Relaxed structures: ScGa2AlN4

A uniaxial stress strained ScGa2AlN4 along [100]. Positive strain is tensile. Indices refer to the conventional cell of the ordered crystal (Pmm2). On the tetragonal axes of the simpler crystal in which Al and Sc aren't told apart, [100] is of the type <100>. The atoms and the rest of the lattice relaxed, so that the only stress is the imposed one.

ScGa2AlN4 (Pmm2), relaxed in r2SCAN (VASP):
{"group": "Pmm2", "cell": {"a": 3.224, "b": 6.548, "c": 4.507}, "sites": [["Al", "1c", 0.5, 0, 0.5048], ["Ga", "2g", 0, 0.2387, 0.9999], ["N", "1a", 0, 0, 0.272], ["N", "1b", 0, 0.5, 0.2178], ["N", "2h", 0.5, 0.2306, 0.7521], ["Sc", "1d", 0.5, 0.5, 0.5015]]}

ScGa2AlN4 (Pmm2), relaxed in N12 (VASP):
{"group": "Pmm2", "cell": {"a": 3.197, "b": 6.491, "c": 4.471}, "sites": [["Al", "1c", 0.5, 0, 0.5048], ["Ga", "2g", 0, 0.2386, 0.9997], ["N", "1a", 0, 0, 0.2723], ["N", "1b", 0, 0.5, 0.2198], ["N", "2h", 0.5, 0.2311, 0.7513], ["Sc", "1d", 0.5, 0.5, 0.5011]]}

ScGa2AlN4 (Pmm2), +1% uniaxial strain along [100], relaxed in r2SCAN (VASP):
{"group": "Pmm2", "cell": {"a": 3.256, "b": 6.556, "c": 4.477}, "sites": [["Al", "1c", 0.5, 0, 0.5043], ["Ga", "2g", 0, 0.2386, 0.9993], ["N", "1a", 0, 0, 0.2728], ["N", "1b", 0, 0.5, 0.2183], ["N", "2h", 0.5, 0.2306, 0.7527], ["Sc", "1d", 0.5, 0.5, 0.5007]]}

ScGa2AlN4 (Pmm2), +1% uniaxial strain along [100], relaxed in PBEsol (Quantum ESPRESSO):
{"group": "Pmm2", "cell": {"a": 3.249, "b": 6.534, "c": 4.469}, "sites": [["Al", "1c", 0.5, 0, 0.5036], ["Ga", "2g", 0, 0.2395, 0.9993], ["N", "1a", 0, 0, 0.2709], ["N", "1b", 0, 0.5, 0.2213], ["N", "2h", 0.5, 0.2324, 0.7526], ["Sc", "1d", 0.5, 0.5, 0.5004]]}

ScGa2AlN4 (Pmm2), +1% uniaxial strain along [100], relaxed in N12 (VASP):
{"group": "Pmm2", "cell": {"a": 3.229, "b": 6.498, "c": 4.442}, "sites": [["Al", "1c", 0.5, 0, 0.5043], ["Ga", "2g", 0, 0.2386, 0.9991], ["N", "1a", 0, 0, 0.2731], ["N", "1b", 0, 0.5, 0.2204], ["N", "2h", 0.5, 0.2312, 0.7518], ["Sc", "1d", 0.5, 0.5, 0.5003]]}

ScGa2AlN4 (Pmm2), +2% uniaxial strain along [100], relaxed in r2SCAN (VASP):
{"group": "Pmm2", "cell": {"a": 3.288, "b": 6.565, "c": 4.445}, "sites": [["Al", "1c", 0.5, 0, 0.5039], ["Ga", "2g", 0, 0.2386, 0.9987], ["N", "1a", 0, 0, 0.2736], ["N", "1b", 0, 0.5, 0.2187], ["N", "2h", 0.5, 0.2307, 0.7532], ["Sc", "1d", 0.5, 0.5, 0.5]]}

ScGa2AlN4 (Pmm2), +2% uniaxial strain along [100], relaxed in PBEsol (Quantum ESPRESSO):
{"group": "Pmm2", "cell": {"a": 3.282, "b": 6.543, "c": 4.438}, "sites": [["Al", "1c", 0.5, 0, 0.5031], ["Ga", "2g", 0, 0.2396, 0.9987], ["N", "1a", 0, 0, 0.2717], ["N", "1b", 0, 0.5, 0.2218], ["N", "2h", 0.5, 0.2325, 0.7531], ["Sc", "1d", 0.5, 0.5, 0.4996]]}

ScGa2AlN4 (Pmm2), +2% uniaxial strain along [100], relaxed in N12 (VASP):
{"group": "Pmm2", "cell": {"a": 3.261, "b": 6.506, "c": 4.412}, "sites": [["Al", "1c", 0.5, 0, 0.5039], ["Ga", "2g", 0, 0.2387, 0.9986], ["N", "1a", 0, 0, 0.2739], ["N", "1b", 0, 0.5, 0.2209], ["N", "2h", 0.5, 0.2313, 0.7523], ["Sc", "1d", 0.5, 0.5, 0.4995]]}

ScGa2AlN4 (Pmm2), +3% uniaxial strain along [100], relaxed in r2SCAN (VASP):
{"group": "Pmm2", "cell": {"a": 3.321, "b": 6.574, "c": 4.412}, "sites": [["Al", "1c", 0.5, 0, 0.5035], ["Ga", "2g", 0, 0.2386, 0.9982], ["N", "1a", 0, 0, 0.2744], ["N", "1b", 0, 0.5, 0.2191], ["N", "2h", 0.5, 0.2308, 0.7537], ["Sc", "1d", 0.5, 0.5, 0.4992]]}

ScGa2AlN4 (Pmm2), +3% uniaxial strain along [100], relaxed in PBEsol (Quantum ESPRESSO):
{"group": "Pmm2", "cell": {"a": 3.314, "b": 6.551, "c": 4.405}, "sites": [["Al", "1c", 0.5, 0, 0.5026], ["Ga", "2g", 0, 0.2396, 0.9982], ["N", "1a", 0, 0, 0.2725], ["N", "1b", 0, 0.5, 0.2224], ["N", "2h", 0.5, 0.2326, 0.7537], ["Sc", "1d", 0.5, 0.5, 0.4988]]}

ScGa2AlN4 (Pmm2), +3% uniaxial strain along [100], relaxed in N12 (VASP):
{"group": "Pmm2", "cell": {"a": 3.293, "b": 6.513, "c": 4.381}, "sites": [["Al", "1c", 0.5, 0, 0.5034], ["Ga", "2g", 0, 0.2388, 0.998], ["N", "1a", 0, 0, 0.2747], ["N", "1b", 0, 0.5, 0.2215], ["N", "2h", 0.5, 0.2314, 0.7528], ["Sc", "1d", 0.5, 0.5, 0.4988]]}

ScGa2AlN4 (Pmm2), +3% uniaxial strain along [100], other dimensions held, relaxed in r2SCAN (VASP):
{"group": "Pmm2", "cell": {"a": 3.321, "b": 6.548, "c": 4.507}, "sites": [["Al", "1c", 0.5, 0, 0.5044], ["Ga", "2g", 0, 0.239, 0.9983], ["N", "1a", 0, 0, 0.274], ["N", "1b", 0, 0.5, 0.2202], ["N", "2h", 0.5, 0.2314, 0.7539], ["Sc", "1d", 0.5, 0.5, 0.4972]]}

ScGa2AlN4 (Pmm2), +3% uniaxial strain along [100], other dimensions held, relaxed in PBEsol (Quantum ESPRESSO):
{"group": "Pmm2", "cell": {"a": 3.314, "b": 6.527, "c": 4.499}, "sites": [["Al", "1c", 0.5, 0, 0.5035], ["Ga", "2g", 0, 0.24, 0.9982], ["N", "1a", 0, 0, 0.2721], ["N", "1b", 0, 0.5, 0.2233], ["N", "2h", 0.5, 0.2333, 0.7539], ["Sc", "1d", 0.5, 0.5, 0.497]]}

ScGa2AlN4 (Pmm2), +3% uniaxial strain along [100], other dimensions held, relaxed in N12 (VASP):
{"group": "Pmm2", "cell": {"a": 3.293, "b": 6.491, "c": 4.471}, "sites": [["Al", "1c", 0.5, 0, 0.5042], ["Ga", "2g", 0, 0.2391, 0.9981], ["N", "1a", 0, 0, 0.2743], ["N", "1b", 0, 0.5, 0.2224], ["N", "2h", 0.5, 0.232, 0.7529], ["Sc", "1d", 0.5, 0.5, 0.4971]]}
